Relaxed structures: Pd5Se2

In Pd5Se2, one Se atom in 8 was replaced by P, S or I. All runs used one cell of 28 atoms, in which the atoms and the lattice relaxed.

Pd5Se2 (P-1), relaxed in r2SCAN:
{"group": "P-1", "cell": {"a": 5.54, "b": 6.073, "c": 7.497, "alpha": 66.16, "beta": 85.93, "gamma": 89.99}, "sites": [["Pd", "2i", 0.0464, 0.3463, 0.2045], ["Pd", "2i", 0.2417, 0.6269, 0.4398], ["Pd", "2i", 0.2496, 0.8417, 0.0001], ["Pd", "2i", 0.2579, 0.0667, 0.5601], ["Pd", "2i", 0.4537, 0.551, 0.7955], ["Se", "2i", 0.1317, 0.2887, 0.769], ["Se", "2i", 0.3687, 0.0573, 0.231]]}

Pd5Se2 (P-1), relaxed in PBEsol:
{"group": "P-1", "cell": {"a": 5.464, "b": 5.965, "c": 7.436, "alpha": 113.62, "beta": 92.51, "gamma": 90.01}, "sites": [["Pd", "2i", 0.0479, 0.3528, 0.7979], ["Pd", "2i", 0.2478, 0.6132, 0.5603], ["Pd", "2i", 0.2496, 0.8424, 0], ["Pd", "2i", 0.2525, 0.0528, 0.4397], ["Pd", "2i", 0.4521, 0.5545, 0.2016], ["Se", "2i", 0.1357, 0.2822, 0.2309], ["Se", "2i", 0.3645, 0.0514, 0.7693]]}

P substituting for Se in Pd5Se2 (P-1), 1 in 8, relaxed in r2SCAN:
28
Lattice="6.8874 -2.9614 -0.0717 -0.3562 5.959 5.5414 -0.3925 -5.9701 5.5516" pbc="T T T"
Pd 2.849 -0.824 1.304
Pd 0.069 -0.61 1.298
Se 5.081 -1.961 2.06
Pd 1.2 -3.225 2.439
Pd 5.262 0.326 3.001
Pd 5.314 -5.716 3.074
Se 1.362 -1.017 3.476
Pd 6.55 -2.069 4.135
Pd 2.689 -5.034 4.224
Pd 3.574 -1.975 4.175
Pd 2.742 0.95 4.158
Se 4.944 -4.028 4.785
Se 4.997 2.014 4.758
Pd 1.034 3.275 5.162
Pd 1.085 -2.726 5.321
Pd 5.084 -6.336 5.792
Pd 5.156 -0.182 5.827
P 1.284 -4.895 6.175
Se 1.159 1.026 6.258
Pd 6.415 -3.969 6.83
Pd 3.313 -3.988 6.894
Pd 2.602 -0.92 6.896
Pd 3.392 2.026 6.876
Se 4.802 -1.943 7.515
Pd 0.721 -3.522 7.93
Se 0.986 -1.053 8.929
Pd 3.156 -2.098 9.565
Pd -0.522 0.9 9.903

P substituting for Se in Pd5Se2 (P-1), 1 in 8, relaxed in PBEsol:
28
Lattice="6.8292 -2.9301 0.0074 -0.2881 5.901 5.4709 -0.3149 -5.8801 5.4469" pbc="T T T"
Pd 2.852 -0.875 1.309
Pd 0.063 -0.686 1.275
Se 5.072 -1.959 2.045
Pd 1.247 -3.181 2.437
Pd 5.346 -5.621 3.037
Pd 5.264 0.309 3.014
Se 1.377 -0.959 3.458
Pd 3.593 -1.883 4.143
Pd 2.768 1.009 4.122
Pd 2.731 -4.94 4.157
Pd 6.546 -2.031 4.152
Se 4.95 -3.933 4.73
Se 5.001 2.019 4.735
Pd 1.08 3.223 5.133
Pd 1.135 -2.693 5.235
Pd 5.14 -6.193 5.743
Pd 5.184 -0.181 5.778
P 1.33 -4.854 6.117
Se 1.225 0.998 6.21
Pd 3.377 -3.954 6.824
Pd 6.446 -3.887 6.78
Pd 2.661 -0.961 6.827
Pd 3.46 1.953 6.84
Se 4.864 -1.936 7.457
Pd 0.822 -3.398 7.833
Se 1.061 -0.998 8.831
Pd 3.273 -1.942 9.516
Pd -0.415 0.923 9.745

S substituting for Se in Pd5Se2 (P-1), 1 in 8, relaxed in r2SCAN:
28
Lattice="6.8374 -3.0187 -0.1086 -0.3908 6.0571 5.5115 -0.4064 -6.0547 5.5083" pbc="T T T"
Pd -0.083 -0.891 1.348
Pd 2.863 -0.798 1.353
Se 5.065 -1.954 1.926
Pd 5.222 0.324 2.922
Se 1.297 -1.048 3.449
Pd 3.526 -2.066 4.016
Pd 6.519 -2.069 4.009
Pd 2.703 0.903 4.144
Pd 2.678 -5.146 4.167
Se 4.886 -4.053 4.694
Se 4.926 1.969 4.711
Pd 1.046 -2.757 5.228
Pd 1.024 3.344 5.227
Pd 5.011 -6.365 5.66
Pd 5.049 -0.311 5.705
S 1.188 -4.925 6.195
Se 1.126 1.032 6.205
Pd 3.312 -3.93 6.782
Pd 3.33 2.113 6.771
Pd -0.493 -0.992 6.863
Pd 2.529 -0.931 6.891
Se 4.761 -1.988 7.51
Pd 0.797 -3.405 7.957
Pd 0.811 2.715 7.971
Pd 4.832 0.339 8.438
Se 0.93 -1.073 8.944
Pd 3.131 -2.131 9.522
Pd -0.651 0.94 9.771

S substituting for Se in Pd5Se2 (P-1), 1 in 8, relaxed in PBEsol:
28
Lattice="6.8029 -2.9667 -0.0084 -0.3104 5.9497 5.4475 -0.3172 -5.933 5.4289" pbc="T T T"
Pd 2.873 -0.876 1.348
Pd -0.029 -0.834 1.305
Se 5.073 -1.956 1.961
Pd 1.226 -3.249 2.445
Pd 5.249 0.296 2.969
Se 1.335 -0.994 3.452
Pd 2.735 -4.988 4.117
Pd 6.538 -2.035 4.072
Pd 3.568 -1.94 4.056
Pd 2.748 0.964 4.111
Se 4.929 -3.939 4.687
Se 4.963 1.979 4.708
Pd 1.113 -2.733 5.183
Pd 1.081 3.249 5.175
Pd 5.092 -6.208 5.669
Pd 5.129 -0.259 5.718
S 1.271 -4.879 6.155
Se 1.207 0.984 6.177
Pd 3.387 -3.927 6.771
Pd -0.386 -0.962 6.758
Pd 2.626 -0.98 6.817
Pd 3.415 1.999 6.78
Se 4.852 -1.976 7.462
Pd 0.892 -3.315 7.865
Pd 4.972 0.321 8.412
Se 1.041 -1.013 8.859
Pd 3.258 -1.987 9.485
Pd -0.508 0.927 9.647

I substituting for Se in Pd5Se2 (P-1), 1 in 8, relaxed in r2SCAN:
28
Lattice="6.874 -3.0481 -0.0443 -0.3416 6.1147 5.5524 -0.3732 -6.1476 5.5865" pbc="T T T"
Pd 6.707 -4.155 1.4
Pd 2.984 -1.099 1.471
Se 5.176 -2.041 2.076
Pd 1.238 -3.383 2.544
Pd 5.263 0.336 2.985
Se 1.388 -1.064 3.517
Pd 2.817 -5.168 4.076
Pd 3.587 -2.197 4.125
Pd -0.241 0.998 4.193
Pd 2.753 0.972 4.203
Se 5.02 -4.159 4.844
Se 4.958 2.013 4.781
Pd 0.996 -2.685 5.286
Pd 1.099 3.378 5.306
Pd 5.057 -0.313 5.73
Pd 5.049 -6.455 5.853
I 1.13 -5.149 6.301
Se 1.189 1.087 6.285
Pd 3.438 -3.925 6.901
Pd 3.438 2.05 6.923
Pd 6.413 -3.994 6.983
Pd 2.544 -0.936 6.958
Se 4.769 -1.954 7.517
Pd 0.902 -3.296 8.122
Pd 4.953 0.255 8.605
Se 1.027 -1.072 9.086
Pd 6.196 -2.128 9.527
Pd 3.253 -2.099 9.684

I substituting for Se in Pd5Se2 (P-1), 1 in 8, relaxed in PBEsol:
28
Lattice="6.8533 -2.9886 0.1083 -0.2373 5.9514 5.4774 -0.2416 -6.0122 5.5439" pbc="T T T"
Pd 3.009 -1.177 1.457
Pd 6.688 -4.042 1.589
Se 5.198 -2.028 2.15
Pd 1.231 -3.259 2.49
Pd 5.382 0.25 3.127
Se 1.472 -1.012 3.54
Pd 2.857 -4.877 4.073
Pd -0.149 0.921 4.137
Pd 3.669 -2.021 4.211
Pd 2.85 1.043 4.159
Se 5.058 1.986 4.832
Se 5.081 -4.024 4.904
Pd 1.095 -2.697 5.233
Pd 1.138 3.269 5.233
Pd 5.204 -0.304 5.842
Pd 5.216 -6.303 5.934
Se 1.324 0.991 6.244
I 1.275 -5.096 6.293
Pd 2.69 -1.055 6.892
Pd -0.299 -0.938 6.939
Pd 3.55 1.894 6.941
Pd 3.605 -4.049 7.02
Se 4.901 -2.004 7.561
Pd 1.063 -3.224 8.05
Pd 5.075 0.19 8.657
Se 1.238 -1.018 9.02
Pd 6.388 -2.105 9.579
Pd 3.431 -2.004 9.709
